Crystal record: MgNb2B6 (P6/mmm)

The starting structure is a calculated one from the Alexandria database (agm005607805).

The geometry is from r2SCAN (our DFT code, 500 eV cutoff) under symmetry constraints. Values from the hybrid HSE06 (our DFT code) and PBEsol (our DFT code) follow a separate relaxation.

Computing times, on virtual CPUs of a shared AMD EPYC server
Method | k-points | One run
r2SCAN (our DFT code) | 7×7×9 | 16 s on 1 CPU
PBEsol (our DFT code) | 7×7×9 | 12 s on 1 CPU
r2SCAN+rVV10 (VASP) | 7×7×9 | not given
HSE06 (our DFT code) | 7×7×9 | 39 s on 4 CPUs
HSEsol (our DFT code) | 7×7×9 | 48 s on 4 CPUs
PBEsol+DMFT (w2dynamics) | 16×12×12 | not given
One run is the wall time to compute the 9-atom cell from scratch, at fixed geometry with those k-points, plus any analysis of its bands, orbitals and charges, which differs between methods. DMFT's k-points and times are for primitive cells, which can have fewer atoms, and one run covers its bands and all the iterations of its loop.

The resistivity is only the part that phonons cause in a perfect, ordered crystal, by the Boltzmann equation with harmonic phonons and no thermal expansion. In tests, half of 74 compounds measured 1.1 to 2 times r2SCAN's value, or 1.2 to 2.1 times PBEsol's, in part from their defects. A quarter measured more, carbides often several times as much, and a few about a third less than was computed. The mean over directions is the inverse of the mean conductivity, and is near a polycrystal's value. HSE06 tends to make a metal's bands too wide and its moments too large, so a GGA is often nearer to measurement.

The crystal is hexagonal (P6/mmm). Its primitive cell in extended XYZ format, in Å:
9
Lattice="5.3303 0 0 -2.6651 4.6161 0 0 0 3.3572" pbc="T T T"
B 1.77 0 1.679
B 3.56 0 1.679
B 0.885 1.533 1.679
B 1.78 3.083 1.679
B -0.885 1.533 1.679
B -1.78 3.083 1.679
Mg 0 0 0
Nb 0 3.077 0
Nb 2.665 1.539 0

Property | r2SCAN | HSE06 | PBEsol
Formation energy (eV/atom) | −0.631 | −0.655 | −0.631
Volume per atom (Å³) | 9.18 | 9.07 | 9.06
Resistivity from phonons at 300 K (mean over directions), in μΩ cm | 12.7 | n/a | 11.6
Bulk modulus (GPa) | n/a | 260 | 254

It has no band gap in r2SCAN, and the states at the Fermi level are mainly Nb d. It has none in HSE06 or HSEsol either. Dynamical mean-field theory (PBEsol+DMFT in w2dynamics; U = 3 eV and J = 0.48 eV on Nb d) describes the paramagnet at 600 K. Such results depend on U and J. The paramagnet is a Fermi liquid. It has a mass enhancement of 1.1 and no large unscreened d moment.

At 0 K, r2SCAN finds no imaginary vibration in a supercell of 144 atoms.